Relaxed structures: LaYO3

In LaYO3, every Y atom was replaced by Al or Sc. Each began in the structure of LaYO3, and the atoms and the lattice relaxed within its symmetry.

LaYO3 (P-6m2), relaxed in PBE (CP2K):
{"group": "P-6m2", "cell": {"a": 6.183, "c": 3.169}, "sites": [["La", "1d", "1/3", "2/3", 0.5], ["O", "3j", 0.5079, 0.0157, 0], ["Y", "1f", "2/3", "1/3", 0.5]]}

LaAlO3 (P-6m2), unstable to distortion according to a learned potential, relaxed in PBE (CP2K):
{"group": "P-6m2", "cell": {"a": 5.832, "c": 2.883}, "sites": [["Al", "1f", "2/3", "1/3", 0.5], ["La", "1d", "1/3", "2/3", 0.5], ["O", "3j", 0.5234, 0.0468, 0]]}

LaScO3 (P-6m2), relaxed in PBE (CP2K):
{"group": "P-6m2", "cell": {"a": 6.004, "c": 3.039}, "sites": [["La", "1d", "1/3", "2/3", 0.5], ["O", "3j", 0.515, 0.0299, 0], ["Sc", "1f", "2/3", "1/3", 0.5]]}

LaScO3 (P-6m2), held on the lattice of LaYO3, relaxed in PBEsol (Quantum ESPRESSO):
{"group": "P-6m2", "cell": {"a": 6.116, "c": 3.128}, "sites": [["La", "1d", "1/3", "2/3", 0.5], ["O", "3j", 0.5141, 0.0281, 0], ["Sc", "1f", "2/3", "1/3", 0.5]]}

LaScO3 (P-6m2), held on the lattice of LaYO3, relaxed in LDA (VASP):
{"group": "P-6m2", "cell": {"a": 6.066, "c": 3.105}, "sites": [["La", "1d", "1/3", "2/3", 0.5], ["O", "3j", 0.5143, 0.0287, 0], ["Sc", "1f", "2/3", "1/3", 0.5]]}

LaScO3 (P-6m2), held on the lattice of LaYO3, relaxed in PBE (CP2K):
{"group": "P-6m2", "cell": {"a": 6.183, "c": 3.169}, "sites": [["La", "1d", "1/3", "2/3", 0.5], ["O", "3j", 0.514, 0.028, 0], ["Sc", "1f", "2/3", "1/3", 0.5]]}
